Computed properties of Hf2CoN2 (I4/mmm)

The starting structure is a calculated one, made by putting other elements into a structure from the Materials Project or the Crystallography Open Database and relaxing it with the learned potential PET-OMat.

How was it computed?
Structure relaxed by PBEsol in our DFT code. Also run on that structure: the hybrid HSE06 (our DFT code). Relaxed separately: the machine-learned potential PET-OMat-S.

Computing times, on virtual CPUs of a shared AMD EPYC server
Method | k-points | One run
PBEsol (our DFT code) | 12×12×12 | 28 s on 1 CPU
rMS-RPBEl (VASP) | 12×12×12 | not given
r2SCAN+SOC (VASP) | 12×12×12 | not given
r2SCAN (our DFT code) | 12×12×12 | 31 s on 1 CPU
HSE06 (our DFT code) | 11×11×11 | 42 s on 8 CPUs
PET-OMat-S | n/a | under 1 s on 1 CPU
PBEsol+DMFT (w2dynamics) | 12×12×12 | not given
One run is the wall time to compute the 5-atom cell from scratch, at fixed geometry with those k-points, plus any analysis of its bands, orbitals and charges, which differs between methods. DMFT's k-points and times are for primitive cells, which can have fewer atoms, and one run covers its bands and all the iterations of its loop.

The properties listed below are for a state with no moment on Co. HSE06 tends to make a metal's bands too wide and its moments too large, so a GGA is often nearer to measurement. The density of states is a broadened average over interpolated bands, and can be 20% or more from the value at the Fermi level itself.

Where are the atoms?
{"space_group": "I4/mmm (No. 139)", "abc_angstrom": [3.134, 3.134, 11.609], "angles": [90, 90, 90], "sites": [["N", "4e", 0, 0, 0.1649], ["Co", "2a", 0, 0, 0], ["Hf", "4e", 0, 0, 0.3549]]}

What does the calculation predict?
Property | PBEsol | HSE06 | PET-OMat-S
Formation energy (eV/atom) | −1.533 | n/a | −1.446
Volume per atom (Å³) | 11.40 | n/a | 11.70
Bulk modulus (GPa) | 267 | n/a | 238
Density of states at E_F (states/eV per atom) | 0.36 | 0.24 | n/a
Shear modulus (GPa) | 159 | n/a | 142
Debye temperature from elasticity (K) | 515 | n/a | 488
Highest phonon at Γ (cm⁻¹) | 664 | n/a | 607

It has no band gap in PBEsol, and the states at the Fermi level are mainly Co d and Hf d. It has none in HSE06 either. Dynamical mean-field theory (PBEsol+DMFT in w2dynamics; U = 8.1 eV and J = 0.88 eV on Co d; a static U of 6 eV on N p) describes the paramagnet at 600 K. Such results depend on U and J, and some true Mott insulators stay metals. The paramagnet is a metal whose quasiparticles are damped, so its mass enhancement is rough. It has a mass enhancement of 1.8 and no large unscreened d moment.

What is known of its stability?
At 0 K, PBEsol finds no imaginary vibration at the zone centre.